Relaxed structures: Ti2S2SeTe

In Ti2S2SeTe, every Ti atom was replaced by Ge, Sn or Hf. Each began in the structure of Ti2S2SeTe, and the atoms and the lattice relaxed within its symmetry.

Ti2S2SeTe (P3m1), relaxed in LDA (GPAW):
{"group": "P3m1", "cell": {"a": 3.411, "c": 11.674}, "sites": [["S", "1a", 0, 0, 0.8878], ["S", "1c", "2/3", "1/3", 0.1259], ["Se", "1a", 0, 0, 0.3537], ["Te", "1c", "2/3", "1/3", 0.644], ["Ti", "1b", "1/3", "2/3", 0.0067], ["Ti", "1b", "1/3", "2/3", 0.4818]]}

Ti2S2SeTe (P3m1), relaxed in vdW-DF3-opt1 (Quantum ESPRESSO):
{"group": "P3m1", "cell": {"a": 3.476, "c": 12.002}, "sites": [["S", "1a", 0, 0, 0.8919], ["S", "1c", "2/3", "1/3", 0.1231], ["Se", "1a", 0, 0, 0.3577], ["Te", "1c", "2/3", "1/3", 0.6391], ["Ti", "1b", "1/3", "2/3", 0.0075], ["Ti", "1b", "1/3", "2/3", 0.4807]]}

Ti2S2SeTe (P3m1), relaxed in r2SCAN+rVV10+SOC (our DFT code):
{"group": "P3m1", "cell": {"a": 3.52, "c": 12.201}, "sites": [["S", "1a", 0, 0, 0.8952], ["S", "1c", "2/3", "1/3", 0.1194], ["Se", "1a", 0, 0, 0.3616], ["Te", "1c", "2/3", "1/3", 0.6351], ["Ti", "1b", "1/3", "2/3", 0.0074], ["Ti", "1b", "1/3", "2/3", 0.4812]]}

Ti2S2SeTe (P3m1), relaxed in rev-vdW-DF2 (CP2K):
{"group": "P3m1", "cell": {"a": 3.509, "c": 12.149}, "sites": [["S", "1a", 0, 0, 0.894], ["S", "1c", "2/3", "1/3", 0.1213], ["Se", "1a", 0, 0, 0.3577], ["Te", "1c", "2/3", "1/3", 0.6387], ["Ti", "1b", "1/3", "2/3", 0.0076], ["Ti", "1b", "1/3", "2/3", 0.4806]]}

Ge2S2SeTe (P3m1), relaxed in r2SCAN+rVV10 (our DFT code):
{"group": "P3m1", "cell": {"a": 3.498, "c": 12.687}, "sites": [["Ge", "1b", "1/3", "2/3", 0.0077], ["Ge", "1b", "1/3", "2/3", 0.4735], ["S", "1a", 0, 0, 0.8996], ["S", "1c", "2/3", "1/3", 0.1153], ["Se", "1a", 0, 0, 0.3581], ["Te", "1c", "2/3", "1/3", 0.6458]]}

Ge2S2SeTe (P3m1), relaxed in rVV10 (our DFT code):
{"group": "P3m1", "cell": {"a": 3.576, "c": 12.673}, "sites": [["Ge", "1b", "1/3", "2/3", 0.0087], ["Ge", "1b", "1/3", "2/3", 0.4683], ["S", "1a", 0, 0, 0.8975], ["S", "1c", "2/3", "1/3", 0.1194], ["Se", "1a", 0, 0, 0.3505], ["Te", "1c", "2/3", "1/3", 0.6556]]}

Ge2S2SeTe (P3m1), relaxed in LDA (GPAW):
{"group": "P3m1", "cell": {"a": 3.455, "c": 12.072}, "sites": [["Ge", "1b", "1/3", "2/3", 0.0076], ["Ge", "1b", "1/3", "2/3", 0.4741], ["S", "1a", 0, 0, 0.8929], ["S", "1c", "2/3", "1/3", 0.1215], ["Se", "1a", 0, 0, 0.3513], ["Te", "1c", "2/3", "1/3", 0.6527]]}

Ge2S2SeTe (P3m1), relaxed in vdW-DF3-opt1 (Quantum ESPRESSO):
{"group": "P3m1", "cell": {"a": 3.498, "c": 12.425}, "sites": [["Ge", "1b", "1/3", "2/3", 0.008], ["Ge", "1b", "1/3", "2/3", 0.4716], ["S", "1a", 0, 0, 0.8956], ["S", "1c", "2/3", "1/3", 0.1196], ["Se", "1a", 0, 0, 0.3527], ["Te", "1c", "2/3", "1/3", 0.6526]]}

Sn2S2SeTe (P3m1), relaxed in r2SCAN+rVV10 (our DFT code):
{"group": "P3m1", "cell": {"a": 3.803, "c": 12.503}, "sites": [["S", "1a", 0, 0, 0.8926], ["S", "1c", "2/3", "1/3", 0.12], ["Se", "1a", 0, 0, 0.359], ["Sn", "1b", "1/3", "2/3", 0.0067], ["Sn", "1b", "1/3", "2/3", 0.4856], ["Te", "1c", "2/3", "1/3", 0.6362]]}

Sn2S2SeTe (P3m1), relaxed in rVV10 (our DFT code):
{"group": "P3m1", "cell": {"a": 3.883, "c": 12.277}, "sites": [["S", "1a", 0, 0, 0.8882], ["S", "1c", "2/3", "1/3", 0.1261], ["Se", "1a", 0, 0, 0.351], ["Sn", "1b", "1/3", "2/3", 0.0076], ["Sn", "1b", "1/3", "2/3", 0.4831], ["Te", "1c", "2/3", "1/3", 0.6439]]}

Sn2S2SeTe (P3m1), relaxed in LDA (GPAW):
{"group": "P3m1", "cell": {"a": 3.749, "c": 11.882}, "sites": [["S", "1a", 0, 0, 0.886], ["S", "1c", "2/3", "1/3", 0.1279], ["Se", "1a", 0, 0, 0.35], ["Sn", "1b", "1/3", "2/3", 0.0074], ["Sn", "1b", "1/3", "2/3", 0.4837], ["Te", "1c", "2/3", "1/3", 0.645]]}

Sn2S2SeTe (P3m1), relaxed in vdW-DF3-opt1 (Quantum ESPRESSO):
{"group": "P3m1", "cell": {"a": 3.809, "c": 12.166}, "sites": [["S", "1a", 0, 0, 0.8874], ["S", "1c", "2/3", "1/3", 0.1263], ["Se", "1a", 0, 0, 0.3523], ["Sn", "1b", "1/3", "2/3", 0.0074], ["Sn", "1b", "1/3", "2/3", 0.4836], ["Te", "1c", "2/3", "1/3", 0.643]]}

Hf2S2SeTe (P3m1), relaxed in r2SCAN+rVV10 (our DFT code):
{"group": "P3m1", "cell": {"a": 3.733, "c": 12.449}, "sites": [["Hf", "1b", "1/3", "2/3", 0.0059], ["Hf", "1b", "1/3", "2/3", 0.4844], ["S", "1a", 0, 0, 0.8938], ["S", "1c", "2/3", "1/3", 0.1177], ["Se", "1a", 0, 0, 0.3622], ["Te", "1c", "2/3", "1/3", 0.636]]}

Hf2S2SeTe (P3m1), relaxed in rVV10 (our DFT code):
{"group": "P3m1", "cell": {"a": 3.76, "c": 12.454}, "sites": [["Hf", "1b", "1/3", "2/3", 0.0059], ["Hf", "1b", "1/3", "2/3", 0.4839], ["S", "1a", 0, 0, 0.8919], ["S", "1c", "2/3", "1/3", 0.1196], ["Se", "1a", 0, 0, 0.3591], ["Te", "1c", "2/3", "1/3", 0.6395]]}

Hf2S2SeTe (P3m1), relaxed in LDA (GPAW):
{"group": "P3m1", "cell": {"a": 3.631, "c": 12.057}, "sites": [["Hf", "1b", "1/3", "2/3", 0.0055], ["Hf", "1b", "1/3", "2/3", 0.4844], ["S", "1a", 0, 0, 0.8877], ["S", "1c", "2/3", "1/3", 0.1228], ["Se", "1a", 0, 0, 0.3567], ["Te", "1c", "2/3", "1/3", 0.643]]}

Hf2S2SeTe (P3m1), relaxed in vdW-DF3-opt1 (Quantum ESPRESSO):
{"group": "P3m1", "cell": {"a": 3.688, "c": 12.316}, "sites": [["Hf", "1b", "1/3", "2/3", 0.0058], ["Hf", "1b", "1/3", "2/3", 0.4839], ["S", "1a", 0, 0, 0.8903], ["S", "1c", "2/3", "1/3", 0.1208], ["Se", "1a", 0, 0, 0.3592], ["Te", "1c", "2/3", "1/3", 0.64]]}

Hf2S2SeTe (P3m1), relaxed in r2SCAN+rVV10+SOC (our DFT code):
{"group": "P3m1", "cell": {"a": 3.726, "c": 12.457}, "sites": [["Hf", "1b", "1/3", "2/3", 0.0059], ["Hf", "1b", "1/3", "2/3", 0.4843], ["S", "1a", 0, 0, 0.8936], ["S", "1c", "2/3", "1/3", 0.1179], ["Se", "1a", 0, 0, 0.362], ["Te", "1c", "2/3", "1/3", 0.6363]]}

Hf2S2SeTe (P3m1), relaxed in rev-vdW-DF2 (CP2K):
{"group": "P3m1", "cell": {"a": 3.712, "c": 12.287}, "sites": [["Hf", "1b", "1/3", "2/3", 0.0059], ["Hf", "1b", "1/3", "2/3", 0.4839], ["S", "1a", 0, 0, 0.8914], ["S", "1c", "2/3", "1/3", 0.1202], ["Se", "1a", 0, 0, 0.3581], ["Te", "1c", "2/3", "1/3", 0.6406]]}

Hf2S2SeTe (P3m1), held on the lattice of Ti2S2SeTe, relaxed in r2SCAN+rVV10 (our DFT code):
{"group": "P3m1", "cell": {"a": 3.518, "c": 12.215}, "sites": [["Hf", "1b", "1/3", "2/3", 0.0062], ["Hf", "1b", "1/3", "2/3", 0.4838], ["S", "1a", 0, 0, 0.8846], ["S", "1c", "2/3", "1/3", 0.1272], ["Se", "1a", 0, 0, 0.3523], ["Te", "1c", "2/3", "1/3", 0.6458]]}

Hf2S2SeTe (P3m1), held on the lattice of Ti2S2SeTe, relaxed in rVV10 (our DFT code):
{"group": "P3m1", "cell": {"a": 3.551, "c": 12.216}, "sites": [["Hf", "1b", "1/3", "2/3", 0.0063], ["Hf", "1b", "1/3", "2/3", 0.4834], ["S", "1a", 0, 0, 0.8832], ["S", "1c", "2/3", "1/3", 0.1288], ["Se", "1a", 0, 0, 0.3493], ["Te", "1c", "2/3", "1/3", 0.6489]]}

Hf2S2SeTe (P3m1), held on the lattice of Ti2S2SeTe, relaxed in LDA (GPAW):
{"group": "P3m1", "cell": {"a": 3.411, "c": 11.673}, "sites": [["Hf", "1b", "1/3", "2/3", 0.0057], ["Hf", "1b", "1/3", "2/3", 0.484], ["S", "1a", 0, 0, 0.8761], ["S", "1c", "2/3", "1/3", 0.1346], ["Se", "1a", 0, 0, 0.344], ["Te", "1c", "2/3", "1/3", 0.6556]]}

Hf2S2SeTe (P3m1), held on the lattice of Ti2S2SeTe, relaxed in vdW-DF3-opt1 (Quantum ESPRESSO):
{"group": "P3m1", "cell": {"a": 3.476, "c": 12.003}, "sites": [["Hf", "1b", "1/3", "2/3", 0.0062], ["Hf", "1b", "1/3", "2/3", 0.4833], ["S", "1a", 0, 0, 0.8804], ["S", "1c", "2/3", "1/3", 0.1313], ["Se", "1a", 0, 0, 0.3479], ["Te", "1c", "2/3", "1/3", 0.6509]]}
